Relaxed structures: InGa2B2Sb5

One point defect at a time was put into InGa2B2Sb5: Sb-on-B antisite (site 2 of 2); Ga vacancy (site 2 of 2); Cu interstitial. The perfect cell has 30 atoms. Its lattice was held, and the atoms relaxed.

InGa2B2Sb5 (Cm), relaxed in PBEsol:
{"group": "Cm", "cell": {"a": 7.096, "b": 4.097, "c": 17.436, "beta": 97.8}, "sites": [["B", "2a", 0.3008, 0.5, 0.4028], ["B", "2a", 0.498, 0.5, 0.9941], ["Ga", "2a", 0.1015, 0.5, 0.8041], ["Ga", "2a", 0.1979, 0, 0.594], ["In", "2a", 0.3982, 0, 0.1946], ["Sb", "2a", 0.0507, 0.5, 0.6525], ["Sb", "2a", 0.1472, 0, 0.4414], ["Sb", "2a", 0.2572, 0.5, 0.2716], ["Sb", "2a", 0.3442, 0, 0.0325], ["Sb", "2a", 0.4542, 0.5, 0.8625]]}

A neutral Sb-on-B antisite (site 2 of 2) in InGa2B2Sb5 (Cm), 30-atom cell, relaxed in PBEsol:
30
Lattice="0 7.0963 0 -6.1456 -3.5482 0 -2.0485 1.1827 17.2743" pbc="T T T"
Sb -6.136 -1.191 0.516
Sb -4.104 2.367 0.513
Sb -2.056 5.915 0.513
In -5.961 -1.291 3.3
In -4.103 2.557 3.296
In -2.221 5.819 3.296
Sb -6.15 1.175 4.492
Sb -2.046 1.186 4.492
Sb -4.085 4.721 4.966
B -6.151 1.181 6.742
B -2.052 1.185 6.742
Sb -4.101 0.544 7.601
Sb -6.621 3.276 7.601
Sb -1.581 3.276 7.609
Sb -4.104 4.732 8.061
Ga -4.1 0.084 10.242
Ga -6.222 3.505 10.242
Ga -1.971 3.5 10.25
Sb -6.087 -1.219 11.276
Sb -4.099 2.428 11.268
Sb -2.106 5.88 11.267
Ga -6.126 -1.196 13.883
Ga -4.099 2.387 13.875
Ga -2.07 5.9 13.874
Sb -6.147 1.184 14.85
Sb -2.052 1.179 14.85
Sb -4.095 4.727 14.909
B -6.147 1.176 17.118
B -2.045 1.184 17.118
B -4.102 4.732 17.161

A neutral Ga vacancy (site 2 of 2) in InGa2B2Sb5 (Cm), 30-atom cell, relaxed in PBEsol:
29
Lattice="0 7.0963 0 -6.1456 -3.5482 0 -2.0485 1.1827 17.2743" pbc="T T T"
Sb -6.146 -1.183 0.514
Sb -4.095 2.365 0.531
Sb -2.047 5.912 0.531
In -6.131 -1.191 3.35
In -4.114 2.356 3.363
In -2.049 5.933 3.363
Sb -6.164 1.17 4.782
Sb -2.046 1.205 4.782
Sb -4.084 4.724 4.781
B -4.081 4.722 7.049
B -6.161 1.172 7.051
B -2.047 1.202 7.051
Sb -4.096 -0.001 7.728
Sb -6.145 3.548 7.728
Sb -2.048 3.548 7.878
Ga -4.098 -0.001 10.437
Ga -6.145 3.549 10.437
Sb -6.513 -0.971 11.126
Sb -3.735 2.574 11.128
Sb -2.048 5.495 11.128
Ga -6.139 -1.186 13.733
Ga -4.103 2.362 13.736
Ga -2.048 5.921 13.736
Sb -6.155 1.177 14.837
Sb -2.048 1.194 14.837
Sb -4.088 4.726 14.837
B -6.132 1.19 17.118
B -2.048 1.168 17.118
B -4.109 4.738 17.117

A neutral Cu interstitial in InGa2B2Sb5 (Cm), 30-atom cell, relaxed in PBEsol:
31
Lattice="0 7.0963 0 -6.1456 -3.5482 0 -2.0485 1.1827 17.2743" pbc="T T T"
Sb -6.141 -1.106 0.434
Sb -2.05 -1.105 0.432
Sb -4.095 2.437 0.439
In -3.509 2.608 3.194
In -0.438 2.869 3.19
In -2.198 5.402 3.191
Cu -4.097 0.077 4.02
Sb -1.766 0.908 4.815
Sb -5.982 1.679 4.814
Sb -4.544 4.739 4.811
B -4.118 4.792 7.048
B -6.152 1.282 7.051
B -2.029 1.251 7.052
Sb -4.1 0.075 7.639
Sb -2.052 3.625 7.634
Sb -6.146 3.624 7.793
Ga -4.098 0.073 10.248
Ga -2.051 3.627 10.244
Ga -6.142 3.625 10.386
Sb -6.151 -1.077 11.261
Sb -4.069 2.423 11.262
Sb -2.07 5.978 11.262
Ga -6.153 -1.095 13.845
Ga -4.087 2.428 13.845
Ga -2.05 5.992 13.846
Sb -6.145 1.265 14.828
Sb -2.042 1.257 14.843
Sb -4.101 4.803 14.789
B -4.099 4.804 17.032
B -6.144 1.262 17.08
B -2.044 1.257 17.096
